Relaxed structures: MgCdTe2

A uniaxial stress strained MgCdTe2 along [001]. Positive strain is tensile. The atoms and the rest of the lattice relaxed, so that the only stress is the imposed one.

MgCdTe2 (P4/mmm), relaxed in LDA (Quantum ESPRESSO):
{"group": "P4/mmm", "cell": {"a": 4.173, "c": 5.909}, "sites": [["Cd", "1a", 0, 0, 0], ["Mg", "1d", 0.5, 0.5, 0.5], ["Te", "1b", 0, 0, 0.5], ["Te", "1c", 0.5, 0.5, 0]]}

MgCdTe2 (P4/mmm), relaxed in PBE (VASP):
{"group": "P4/mmm", "cell": {"a": 4.283, "c": 6.076}, "sites": [["Cd", "1a", 0, 0, 0], ["Mg", "1d", 0.5, 0.5, 0.5], ["Te", "1b", 0, 0, 0.5], ["Te", "1c", 0.5, 0.5, 0]]}

MgCdTe2 (P4/mmm), relaxed in PBEsol (SIESTA):
{"group": "P4/mmm", "cell": {"a": 4.234, "c": 5.996}, "sites": [["Cd", "1a", 0, 0, 0], ["Mg", "1d", 0.5, 0.5, 0.5], ["Te", "1b", 0, 0, 0.5], ["Te", "1c", 0.5, 0.5, 0]]}

MgCdTe2 (P4/mmm), -0.5% uniaxial strain along [001], relaxed in LDA (Quantum ESPRESSO):
{"group": "P4/mmm", "cell": {"a": 4.178, "c": 5.88}, "sites": [["Cd", "1a", 0, 0, 0], ["Mg", "1d", 0.5, 0.5, 0.5], ["Te", "1b", 0, 0, 0.5], ["Te", "1c", 0.5, 0.5, 0]]}

MgCdTe2 (P4/mmm), -0.5% uniaxial strain along [001], relaxed in r2SCAN (VASP):
{"group": "P4/mmm", "cell": {"a": 4.266, "c": 5.999}, "sites": [["Cd", "1a", 0, 0, 0], ["Mg", "1d", 0.5, 0.5, 0.5], ["Te", "1b", 0, 0, 0.5], ["Te", "1c", 0.5, 0.5, 0]]}

MgCdTe2 (P4/mmm), -0.5% uniaxial strain along [001], relaxed in PBEsol (SIESTA):
{"group": "P4/mmm", "cell": {"a": 4.238, "c": 5.966}, "sites": [["Cd", "1a", 0, 0, 0], ["Mg", "1d", 0.5, 0.5, 0.5], ["Te", "1b", 0, 0, 0.5], ["Te", "1c", 0.5, 0.5, 0]]}

MgCdTe2 (P4/mmm), -1% uniaxial strain along [001], relaxed in LDA (Quantum ESPRESSO):
{"group": "P4/mmm", "cell": {"a": 4.184, "c": 5.85}, "sites": [["Cd", "1a", 0, 0, 0], ["Mg", "1d", 0.5, 0.5, 0.5], ["Te", "1b", 0, 0, 0.5], ["Te", "1c", 0.5, 0.5, 0]]}

MgCdTe2 (P4/mmm), -1% uniaxial strain along [001], relaxed in r2SCAN (VASP):
{"group": "P4/mmm", "cell": {"a": 4.272, "c": 5.969}, "sites": [["Cd", "1a", 0, 0, 0], ["Mg", "1d", 0.5, 0.5, 0.5], ["Te", "1b", 0, 0, 0.5], ["Te", "1c", 0.5, 0.5, 0]]}

MgCdTe2 (P4/mmm), -1% uniaxial strain along [001], relaxed in PBEsol (SIESTA):
{"group": "P4/mmm", "cell": {"a": 4.243, "c": 5.936}, "sites": [["Cd", "1a", 0, 0, 0], ["Mg", "1d", 0.5, 0.5, 0.5], ["Te", "1b", 0, 0, 0.5], ["Te", "1c", 0.5, 0.5, 0]]}

MgCdTe2 (P4/mmm), -1.5% uniaxial strain along [001], relaxed in LDA (Quantum ESPRESSO):
{"group": "P4/mmm", "cell": {"a": 4.189, "c": 5.821}, "sites": [["Cd", "1a", 0, 0, 0], ["Mg", "1d", 0.5, 0.5, 0.5], ["Te", "1b", 0, 0, 0.5], ["Te", "1c", 0.5, 0.5, 0]]}

MgCdTe2 (P4/mmm), -1.5% uniaxial strain along [001], relaxed in PBE (VASP):
{"group": "P4/mmm", "cell": {"a": 4.301, "c": 5.984}, "sites": [["Cd", "1a", 0, 0, 0], ["Mg", "1d", 0.5, 0.5, 0.5], ["Te", "1b", 0, 0, 0.5], ["Te", "1c", 0.5, 0.5, 0]]}

MgCdTe2 (P4/mmm), -1.5% uniaxial strain along [001], relaxed in r2SCAN (VASP):
{"group": "P4/mmm", "cell": {"a": 4.278, "c": 5.939}, "sites": [["Cd", "1a", 0, 0, 0], ["Mg", "1d", 0.5, 0.5, 0.5], ["Te", "1b", 0, 0, 0.5], ["Te", "1c", 0.5, 0.5, 0]]}

MgCdTe2 (P4/mmm), -1.5% uniaxial strain along [001], relaxed in PBEsol (SIESTA):
{"group": "P4/mmm", "cell": {"a": 4.248, "c": 5.906}, "sites": [["Cd", "1a", 0, 0, 0], ["Mg", "1d", 0.5, 0.5, 0.5], ["Te", "1b", 0, 0, 0.5], ["Te", "1c", 0.5, 0.5, 0]]}

MgCdTe2 (P4/mmm), -1.5% uniaxial strain along [001], other dimensions held, relaxed in LDA (Quantum ESPRESSO):
{"group": "P4/mmm", "cell": {"a": 4.173, "c": 5.821}, "sites": [["Cd", "1a", 0, 0, 0], ["Mg", "1d", 0.5, 0.5, 0.5], ["Te", "1b", 0, 0, 0.5], ["Te", "1c", 0.5, 0.5, 0]]}

MgCdTe2 (P4/mmm), -1.5% uniaxial strain along [001], other dimensions held, relaxed in r2SCAN (VASP):
{"group": "P4/mmm", "cell": {"a": 4.26, "c": 5.939}, "sites": [["Cd", "1a", 0, 0, 0], ["Mg", "1d", 0.5, 0.5, 0.5], ["Te", "1b", 0, 0, 0.5], ["Te", "1c", 0.5, 0.5, 0]]}

MgCdTe2 (P4/mmm), -1.5% uniaxial strain along [001], other dimensions held, relaxed in PBEsol (SIESTA):
{"group": "P4/mmm", "cell": {"a": 4.233, "c": 5.906}, "sites": [["Cd", "1a", 0, 0, 0], ["Mg", "1d", 0.5, 0.5, 0.5], ["Te", "1b", 0, 0, 0.5], ["Te", "1c", 0.5, 0.5, 0]]}
